Relaxed structures from a DFT study of interstitial O in BN (F-43m); neutral

They can include metastable forms, forms that only their symmetry keeps from distorting, and reference structures, such as a clean host or a free molecule. Many lattices were held, and may come from another functional.

A supercell with the defect (32 B, 32 N and 1 O atoms), relaxed in r2SCAN:
65
Lattice="0 7.2267 0 -7.2267 0 0 0 0 7.2267" pbc="T T T"
B -3.583 0.02 0.02
B -1.835 1.843 0.005
B -3.593 3.581 0.001
B -5.234 5.382 0.038
B -1.853 5.4 0.02
B -0.225 0.067 0.066
N -6.348 0.867 0.867
N -2.71 0.923 0.923
N -4.528 2.702 0.906
N -0.899 2.718 0.907
N -6.313 4.549 0.871
N -2.715 4.498 0.922
N -4.434 6.315 0.965
N -0.985 6.334 0.964
B -1.835 0.005 1.843
B -3.626 1.812 1.811
B -0.002 1.806 1.806
B -5.424 3.618 1.801
B -1.802 3.609 1.811
B -3.593 5.419 1.838
B -0.001 5.432 1.801
B -5.418 7.209 1.797
N -4.528 0.907 2.702
N -0.899 0.907 2.718
N -6.326 2.71 2.71
N -2.713 2.71 2.71
N -4.528 4.513 2.717
N -0.899 4.513 2.702
N -6.325 6.323 2.71
N -2.71 6.323 2.71
B -3.593 0.002 3.581
B -5.424 1.802 3.618
B -1.802 1.811 3.609
B -3.626 3.608 3.608
B -0.002 3.614 3.614
B -5.418 5.438 3.623
B -1.835 5.415 3.577
B -0.001 7.214 3.618
N -6.313 0.871 4.548
N -2.715 0.922 4.498
N -4.528 2.718 4.513
N -0.899 2.702 4.513
N -2.709 4.497 4.497
N -4.434 6.332 4.454
N -0.985 6.313 4.455
N -6.348 4.553 4.552
B -5.234 0.038 5.382
B -1.853 0.02 5.4
B -3.593 1.839 5.418
B -0.001 1.801 5.432
B -5.418 3.623 5.438
B -1.835 3.577 5.415
B -3.583 5.4 5.4
B -0.225 5.354 5.353
N -4.434 0.966 6.314
N -0.985 0.965 6.333
N -6.325 2.71 6.323
N -2.71 2.71 6.323
N -4.434 4.454 6.332
N -0.985 4.456 6.313
O -7.035 6.324 6.323
N -5.722 6.323 6.323
N -2.712 6.323 6.323
B -5.418 1.797 7.209
B -0.001 3.619 7.214

A supercell with the defect (108 B, 108 N and 1 O atoms), relaxed in r2SCAN:
217
Lattice="0 10.84 0 -10.84 0 0 0 0 10.84" pbc="T T T"
B -7.174 0.016 0.016
B -3.628 0.008 0.008
B -5.409 1.821 0.005
B -1.857 1.848 0.005
B -7.224 3.615 0
B -3.621 3.626 0.002
B 0 3.612 0.001
B -9.031 5.421 0.001
B -5.413 5.408 0.001
B -1.809 5.417 0.001
B -7.177 7.191 0.002
B -3.627 7.212 0.004
B -8.834 8.995 0.038
B -5.41 9.027 0.006
B -1.868 9.016 0.017
B -0.233 0.066 0.066
N -9.961 0.864 0.864
N -6.298 0.915 0.916
N -2.737 0.917 0.918
N -8.133 2.703 0.902
N -4.517 2.721 0.911
N -0.912 2.716 0.906
N -9.937 4.516 0.902
N -6.325 4.514 0.908
N -2.709 4.519 0.908
N -8.122 6.318 0.905
N -4.516 6.312 0.91
N -0.902 6.328 0.902
N -6.296 8.116 0.917
N -2.735 8.118 0.915
N -9.924 8.164 0.869
N -4.517 9.937 0.913
N -8.028 9.927 0.967
N -1 9.947 0.965
B -5.409 0.005 1.822
B -1.857 0.005 1.848
B -7.225 1.808 1.808
B -3.623 1.817 1.817
B -0.007 1.802 1.802
B -9.034 3.609 1.803
B -5.423 3.616 1.811
B -1.807 3.618 1.812
B -10.838 5.423 1.804
B -7.228 5.417 1.811
B -3.612 5.417 1.811
B -9.027 7.235 1.798
B -5.412 7.218 1.815
B -1.808 7.224 1.809
B -7.177 9.031 1.842
B -3.627 9.029 1.821
B -0.005 9.048 1.8
B -9.023 10.817 1.794
N -8.133 0.901 2.704
N -4.516 0.91 2.722
N -0.912 0.905 2.716
N -9.939 2.703 2.703
N -6.326 2.713 2.713
N -2.71 2.715 2.716
N -8.133 4.514 2.711
N -4.517 4.517 2.714
N -0.901 4.519 2.711
N -9.935 6.33 2.703
N -6.324 6.318 2.715
N -2.708 6.32 2.713
N -8.122 8.128 2.715
N -4.516 8.123 2.721
N -0.902 8.131 2.705
N -9.936 9.935 2.704
N -6.298 9.936 2.736
N -2.734 9.937 2.734
B -7.224 0 3.615
B -3.621 0.002 3.626
B 0 0.001 3.612
B -9.034 1.803 3.609
B -5.423 1.811 3.616
B -1.807 1.812 3.618
B -7.23 3.614 3.614
B -3.613 3.616 3.616
B 0 3.612 3.612
B -9.034 5.421 3.612
B -5.421 5.418 3.615
B -1.804 5.419 3.614
B -10.838 7.229 3.61
B -7.228 7.222 3.616
B -3.612 7.222 3.616
B -9.031 9.031 3.612
B -5.413 9.032 3.625
B -1.809 9.032 3.616
N -9.937 0.902 4.516
N -6.325 0.908 4.515
N -2.709 0.908 4.519
N -8.133 2.71 4.514
N -4.517 2.713 4.517
N -0.901 2.711 4.519
N -9.937 4.516 4.517
N -6.326 4.516 4.517
N -2.708 4.516 4.517
N -8.133 6.322 4.519
N -4.517 6.319 4.516
N -0.901 6.322 4.514
N -9.937 8.131 4.517
N -6.325 8.125 4.519
N -2.709 8.125 4.514
N -8.13 9.936 4.517
N -4.516 9.936 4.517
N -0.903 9.936 4.517
B -9.031 0.001 5.421
B -5.413 0.001 5.408
B -1.809 0.001 5.417
B -10.838 1.804 5.423
B -7.228 1.811 5.417
B -3.612 1.811 5.417
B -9.034 3.612 5.421
B -5.421 3.615 5.418
B -1.804 3.614 5.419
B -7.23 5.419 5.419
B -3.613 5.417 5.417
B 0 5.421 5.421
B -9.034 7.23 5.424
B -5.423 7.222 5.417
B -1.807 7.221 5.415
B -7.224 9.033 5.418
B -3.621 9.031 5.407
B 0 9.032 5.421
N -8.122 0.904 6.319
N -4.517 0.91 6.312
N -0.902 0.901 6.328
N -9.935 2.703 6.33
N -6.324 2.714 6.319
N -2.708 2.712 6.321
N -8.133 4.519 6.323
N -4.517 4.516 6.32
N -0.901 4.514 6.322
N -9.939 6.33 6.33
N -6.326 6.32 6.32
N -2.71 6.317 6.318
N -8.133 8.131 6.33
N -4.516 8.122 6.312
N -0.912 8.127 6.317
N -9.937 9.937 6.329
N -6.298 9.937 6.298
N -2.734 9.936 6.299
B -7.178 0.001 7.191
B -3.627 0.004 7.212
B -9.027 1.798 7.235
B -5.412 1.815 7.218
B -1.808 1.809 7.224
B -10.838 3.61 7.229
B -7.228 3.616 7.222
B -3.612 3.616 7.222
B -9.034 5.424 7.23
B -5.423 5.417 7.222
B -1.807 5.415 7.221
B -7.225 7.225 7.225
B -3.623 7.216 7.216
B -0.007 7.231 7.231
B -5.409 9.028 7.211
B -1.857 9.028 7.185
B -9.023 9.056 7.239
B -0.005 10.825 7.233
N -6.296 0.917 8.116
N -2.735 0.915 8.118
N -8.122 2.714 8.128
N -4.517 2.721 8.123
N -0.902 2.705 8.132
N -9.937 4.516 8.131
N -6.325 4.518 8.125
N -2.709 4.514 8.125
N -8.133 6.329 8.132
N -4.516 6.311 8.123
N -0.912 6.317 8.128
N -6.298 8.117 8.117
N -2.737 8.115 8.116
N -8.028 9.946 8.066
N -4.517 9.936 8.121
N -1.001 9.926 8.068
N -9.924 0.868 8.165
N -9.961 8.169 8.169
B -8.834 0.038 8.995
B -5.41 0.006 9.027
B -1.868 0.017 9.016
B -7.178 1.842 9.032
B -3.627 1.821 9.029
B -0.005 1.8 9.048
B -9.031 3.612 9.032
B -5.413 3.625 9.032
B -1.809 3.616 9.032
B -7.224 5.418 9.033
B -3.621 5.407 9.031
B 0 5.421 9.032
B -5.409 7.211 9.028
B -1.857 7.185 9.028
B -7.174 9.017 9.017
B -3.628 9.025 9.025
B -0.233 8.967 8.967
B -9.023 7.239 9.056
N -4.517 0.912 9.937
N -8.028 0.967 9.927
N -1.001 0.965 9.947
N -9.937 2.704 9.936
N -6.298 2.735 9.936
N -2.734 2.734 9.937
N -8.13 4.516 9.937
N -4.516 4.516 9.937
N -0.903 4.516 9.937
N -9.936 6.329 9.938
N -6.298 6.297 9.937
N -2.734 6.299 9.936
N -8.028 8.066 9.946
N -4.517 8.12 9.936
N -1 8.068 9.926
O -10.644 9.937 9.936
N -9.328 9.936 9.937
N -6.298 9.936 9.937
N -2.736 9.936 9.937
B -9.023 1.794 10.817
B -0.005 7.233 10.825

A supercell with the defect (32 B, 32 N and 1 O atoms), relaxed in HSE06 with r2SCAN's correction to the forces for the k-mesh:
65
Lattice="0 7.1949 0 -7.1949 0 0 0 0 7.1949" pbc="T T T"
B -3.565 0.019 0.018
B -1.824 1.835 0.005
B -3.574 3.565 0.002
B -5.205 5.356 0.039
B -1.84 5.376 0.019
B -0.221 0.066 0.065
N -6.319 0.861 0.864
N -2.696 0.917 0.92
N -4.507 2.688 0.903
N -0.893 2.704 0.904
N -6.283 4.526 0.869
N -2.702 4.475 0.92
N -4.413 6.285 0.962
N -0.98 6.302 0.961
B -1.824 0.006 1.834
B -7.193 1.797 1.796
B -3.607 1.803 1.802
B -5.398 3.602 1.792
B -1.791 3.593 1.802
B -7.193 5.408 1.792
B -3.574 5.393 1.83
B -5.391 7.177 1.787
N -4.507 0.9 2.691
N -0.893 0.901 2.707
N -6.297 2.696 2.699
N -2.7 2.696 2.699
N -4.507 4.492 2.707
N -0.893 4.491 2.691
N -6.296 6.293 2.699
N -2.697 6.294 2.699
B -3.573 0.003 3.564
B -5.398 1.793 3.601
B -1.791 1.803 3.592
B -7.193 3.599 3.598
B -3.607 3.592 3.591
B -5.391 5.414 3.607
B -1.824 5.39 3.56
B -7.193 7.183 3.602
N -4.413 6.302 4.435
N -0.98 6.285 4.437
N -6.283 0.866 4.529
N -2.702 0.917 4.478
N -4.507 2.704 4.494
N -0.893 2.688 4.494
N -6.319 4.531 4.534
N -2.696 4.475 4.478
B -0.221 5.33 5.329
B -5.206 0.04 5.355
B -1.84 0.02 5.375
B -7.193 1.793 5.407
B -3.573 1.831 5.392
B -5.391 3.608 5.413
B -1.824 3.561 5.389
B -3.565 5.377 5.376
N -4.413 0.959 6.288
N -0.98 0.958 6.305
N -6.296 2.696 6.296
N -2.697 2.696 6.296
N -4.413 4.433 6.305
N -0.98 4.434 6.288
O -6.998 6.294 6.296
N -5.697 6.293 6.296
N -2.699 6.293 6.296
B -5.391 1.788 7.176
B -7.193 3.603 7.182

A supercell with the defect (32 B, 32 N and 1 O atoms), relaxed in PBEsol with r2SCAN's correction to the forces for the k-mesh:
65
Lattice="0 7.2134 0 -7.2134 0 0 0 0 7.2134" pbc="T T T"
B -3.574 0.019 0.018
B -1.829 1.84 0.006
B -3.582 3.573 0.002
B -5.22 5.368 0.041
B -1.845 5.39 0.019
B -0.221 0.069 0.068
N -6.334 0.863 0.866
N -2.703 0.92 0.923
N -4.519 2.695 0.906
N -0.895 2.711 0.906
N -6.3 4.538 0.871
N -2.709 4.487 0.922
N -4.424 6.302 0.965
N -0.983 6.318 0.965
B -1.829 0.006 1.839
B -7.212 1.802 1.801
B -3.616 1.808 1.807
B -5.412 3.612 1.797
B -1.795 3.602 1.807
B -7.211 5.422 1.796
B -3.582 5.406 1.835
B -5.404 7.195 1.791
N -4.519 0.903 2.698
N -0.895 0.903 2.714
N -6.313 2.703 2.706
N -2.707 2.703 2.706
N -4.519 4.503 2.714
N -0.895 4.502 2.698
N -6.312 6.31 2.706
N -2.704 6.31 2.706
B -3.582 0.003 3.572
B -5.412 1.798 3.611
B -1.795 1.808 3.601
B -7.212 3.608 3.607
B -3.616 3.602 3.6
B -5.404 5.428 3.616
B -1.829 5.403 3.569
B -7.211 7.201 3.611
N -4.424 6.318 4.446
N -0.983 6.301 4.447
N -6.3 0.867 4.542
N -2.709 0.919 4.49
N -4.519 2.711 4.506
N -0.895 2.695 4.505
N -6.334 4.543 4.545
N -2.703 4.486 4.489
B -0.221 5.341 5.34
B -5.22 0.041 5.367
B -1.845 0.02 5.389
B -7.211 1.798 5.421
B -3.582 1.837 5.405
B -5.404 3.617 5.427
B -1.829 3.57 5.402
B -3.574 5.39 5.39
N -4.424 0.962 6.304
N -0.983 0.962 6.321
N -6.312 2.703 6.313
N -2.704 2.703 6.313
N -4.424 4.443 6.321
N -0.983 4.444 6.305
O -7.019 6.311 6.312
N -5.71 6.309 6.312
N -2.706 6.31 6.313
B -5.404 1.793 7.194
B -7.211 3.612 7.2
